Computed properties of Na3Li3CdBr8 (C2/m)

This crystal was derived from Na6CdCl8 (Fm-3m) by replacing Cl by Br, then replacing 50% of the Na by Li in an ordered pattern.

PBEsol: plane-wave DFT (our DFT code), gave the structure
HSE03: hybrid DFT (VASP), at the PBEsol geometry
SevenNet-l3i5+D3(BJ): machine-learned potential, relaxed for itself

Computing times, on virtual CPUs of a shared Intel Xeon (Granite Rapids) server
Method | k-points | One run
PBEsol (our DFT code) | 4×4×4 | 91 s on 1 CPU
r2SCAN+D3(BJ) (our DFT code) | 4×4×4 | 50 s on 1 CPU
HSE03 (VASP) | 2×2×2 | not given
SevenNet-l3i5+D3(BJ) | n/a | under 1 s on 1 CPU
One run is the wall time to compute the 15-atom cell from scratch, at fixed geometry with those k-points, plus any analysis of its bands, orbitals and charges, which differs between methods.

The formation energy's elemental references include the Br2 molecule.

data_Na3Li3CdBr8
_symmetry_space_group_name_H-M 'C2/m'
_symmetry_Int_Tables_number 12
_cell_length_a 11.388
_cell_length_b 11.396
_cell_length_c 7.976
_cell_angle_alpha 90
_cell_angle_beta 134.39
_cell_angle_gamma 90
loop_
_atom_site_label
_atom_site_fract_x
_atom_site_fract_y
_atom_site_fract_z
Na1 0.25 0.25 0.5
Li1 0 0 0.5
Li2 0.25 0.25 0
Na2 0 0.5 0.5
Br1 0 0.2431 0
Br2 0 0.2427 0.5
Br3 0.234 0 0.4845
Br4 0.7634 0 0.0146
Cd1 0 0 0

Property | Method and value
Band gap (eV) | PBEsol gives 3.28, HSE03 gives 4.39
Formation energy (eV/atom) | PBEsol gives −1.522, SevenNet-l3i5+D3(BJ) gives −1.616
Volume per atom (Å³) | PBEsol gives 24.65, SevenNet-l3i5+D3(BJ) gives 24.37
Mean static permittivity | PBEsol gives 19.3

In PBEsol the gap is direct; the valence edge is mainly Br p; the conduction edge is mainly Cd s and Br p.

At 0 K, PBEsol finds no imaginary vibration at the zone centre. Its PBEsol energy of mixing from Na6CdBr8 and Li6CdBr8 in the Fm-3m structure is +17 meV/atom.